Computed properties of Rb2CrH5 (P4/mmm)

The starting structure is a calculated one, made by putting other elements into a structure from the Materials Project or the Crystallography Open Database and relaxing it with the learned potential PET-OMat.

Method
Structure relaxed by HSE06 in our DFT code. Also run on that structure: r2SCAN+SOC (VASP). Relaxed separately: r2SCAN (our DFT code).

Computing times, on virtual CPUs of a shared Intel Xeon server
Method | k-points | One run
HSE06 (our DFT code) | 4×4×7 | 2.1 min on 2 CPUs
r2SCAN (our DFT code) | 4×4×7 | 86 s on 1 CPU
r2SCAN+rVV10 (our DFT code) | 4×4×7 | 56 s on 1 CPU
r2SCAN+SOC (VASP) | 4×4×7 | not given
HISS (our DFT code) | 3×3×4 | 1.8 min on 1 CPU
PBEsol+DMFT (w2dynamics) | 10×6×6 | not given
One run is the wall time to compute the 8-atom cell from scratch, at fixed geometry with those k-points, plus any analysis of its bands, orbitals and charges, which differs between methods. Semilocal runs correct the energies, forces and stresses of HISS (our DFT code) for a coarse k-mesh, and a single run's time leaves them out. DMFT's k-points and times are for primitive cells, which can have fewer atoms, and one run covers its bands and all the iterations of its loop.

Bulk Rb2CrH5 was computed with parallel spins. At its relaxed geometry under PBEsol, the lower of two antiparallel starts ends about 75 meV per magnetic atom lower, so the moment, gap and stability given are not the ground state's.

Structure
data_Rb2CrH5
_symmetry_space_group_name_H-M 'P4/mmm'
_symmetry_Int_Tables_number 123
_cell_length_a 6.293
_cell_length_b 6.293
_cell_length_c 3.675
_cell_angle_alpha 90
_cell_angle_beta 90
_cell_angle_gamma 90
loop_
_atom_site_label
_atom_site_fract_x
_atom_site_fract_y
_atom_site_fract_z
H1 0 0 0.5
H2 0.1952 0.1952 0
Cr1 0 0 0
Rb1 0 0.5 0.5

Properties
Method | Band gap (eV) | Formation energy (eV/atom) | Spin moment per atom (μB) | Volume per atom (Å³)
HSE06 | 3.20 | −0.215 | 0.38 | 18.19
r2SCAN | 1.91 | −0.235 | 0.38 | 18.09
r2SCAN+SOC | 1.78 | n/a | 0.37 | n/a

LDA in the program GPAW disagrees on the band gap, giving 0.64 eV. Local-orbital PBEsol in the program SIESTA disagrees on the band gap, giving 0.83 eV. Dynamical mean-field theory (PBEsol+DMFT in w2dynamics; U = 4.5 eV and J = 0.7 eV on Cr d) describes the paramagnet at 600 K. Such results depend on U and J, and a gap is typically 0.6 eV off. The paramagnet is an insulator, whose states are 49% Cr d just below the gap and 70% just above. It has a gap of about 1.5 eV and unscreened d moments of up to 3.4 μB.

Stability
At 0 K, HSE06 finds no imaginary vibration at the zone centre.